Orthorhombic ZnPb4SeTe4 from first principles

This crystal was derived from CdHg4SeTe4 (Imm2; itself made from HgTe by substitution) by replacing Cd by Zn, then replacing Hg by Pb.

How was it computed?
Structure relaxed by r2SCAN in the program VASP. Also run on that structure: the hybrid HSE06 (VASP). Relaxed separately: PBEsol (VASP) and the machine-learned potential PET-OMat-S.

Computing times, on virtual CPUs of a shared Intel Xeon server
Method | k-points | One run
r2SCAN (VASP) | 7×7×7 | 5.3 min on 16 CPUs
PBEsol (VASP) | 7×7×7 | 3.9 min on 4 CPUs
r2SCAN+D3(BJ) (VASP) | 7×7×7 | 46 min on 8 CPUs
MS1 (VASP) | 7×7×7 | 11 min on 8 CPUs
HSE06 (VASP) | 4×4×4 | 42 min on 16 CPUs
PET-OMat-S | n/a | under 1 s on 1 CPU
One run is the wall time to compute the 10-atom cell from scratch, at fixed geometry with those k-points, plus any analysis of its bands, orbitals and charges, which differs between methods.

A machine-learned potential finds that this structure, once disturbed, distorts and gains at least 75 meV per atom. Spin-orbit coupling is left out of the properties listed below, though the crystal holds Pb and Te.

Where are the atoms?
Orthorhombic, Imm2 (No. 44), with a = 4.710 Å, b = 4.720 Å, c = 37.417 Å
Se 2b (1/2, 0, 0.0428)
Zn 2a (0, 0, 0.4030)
Te 2b (0, 1/2, 0.1457), 2b (1/2, 0, 0.2558), 2b (0, 1/2, 0.3666), 2b (1/2, 0, 0.4393)
Pb 2a (0, 0, 0.9951), 2a (0, 0, 0.5902), 2a (0, 0, 0.2008), 2a (0, 0, 0.8108)

Zn has 4 Te at 2.72 Å.

What does the calculation predict?
Property | Method and value
Band gap (eV) | r2SCAN gives 0.52, HSE06 gives 0.76, PBEsol gives 0.22
Formation energy (eV/atom) | r2SCAN gives −0.322, PBEsol gives −0.157, PET-OMat-S gives −0.288
Volume per atom (Å³) | r2SCAN gives 41.59, PBEsol gives 40.31, PET-OMat-S gives 42.71
Harmonic-mean electron mass (m_e) | r2SCAN gives 0.569
Harmonic-mean hole mass (m_e) | r2SCAN gives 0.50

In r2SCAN the gap is indirect; the valence edge is mainly Te p; the conduction edge is mainly Pb p.

What is known of its stability?
At 0 K, PET-OMat-S finds a vibration that is very soft or unstable.